Crystal record: Al2In (Pmmn)

Al2In was derived from Mg2In (Pmmn) by replacing Mg by Al.

Structure relaxed by PBEsol in our DFT code.

Computing times, on virtual CPUs of a shared AMD EPYC server
Method | k-points | One run
PBEsol (our DFT code) | 10×7×4 | 27 s on 1 CPU
r2SCAN+rVV10 (VASP) | 10×7×4 | not given
mBEEF (VASP) | 10×7×4 | not given
HSE06 (our DFT code) | 8×6×3 | 69 s on 2 CPUs
One run is the wall time to compute the 6-atom cell from scratch, at fixed geometry with those k-points, plus any analysis of its bands, orbitals and charges, which differs between methods.

An atom moved by 1.2 Å as the cell relaxed, so its bonds may not be those that it was built with. The plasma energy is the unscreened one, from the bands' slopes on the Fermi surface, which was sampled on a fine grid of its own, and not on the k-mesh. It is not the plasmon's energy, which is shifted by transitions between bands. Among metals that have been measured, Drude fits to optical data mostly come within 10% of such values for simple and noble metals. They are up to about 40% lower for transition metals and their compounds, and lower still for strongly correlated ones. The mean over directions is a root mean square. The resistivity is only the part that phonons cause in a perfect, ordered crystal, by the Boltzmann equation with harmonic phonons and no thermal expansion. In tests, half of 74 compounds measured 1.1 to 2 times r2SCAN's value, or 1.2 to 2.1 times PBEsol's, in part from their defects. A quarter measured more, carbides often several times as much, and a few about a third less than was computed. The mean over directions is the inverse of the mean conductivity, and is near a polycrystal's value.

The crystal is orthorhombic (Pmmn). Its primitive cell in extended XYZ format, in Å:
6
Lattice="2.9761 0 0 0 4.7535 0 0 0 8.3759" pbc="T T T"
Al 0 0 2.162
Al 1.488 2.377 6.214
Al 0 2.377 3.814
Al 1.488 0 4.562
In 0 0 7.422
In 1.488 2.377 0.954

Formation energy (eV/atom): PBEsol gives 0.121
Volume per atom (Å³): PBEsol gives 19.75
Resistivity from phonons at 300 K (mean over directions), in μΩ cm: PBEsol gives 7.81
Drude plasma energy (mean over directions), in eV: PBEsol gives 10.49

It has no band gap in PBEsol. It has none in HSE06 either. The machine-learned potential MACE-MPA-0 has no result, as it relaxes the crystal to another structure.

At 0 K, PBEsol finds almost no stiffness against one strain. In PBEsol it is unstable against its elements.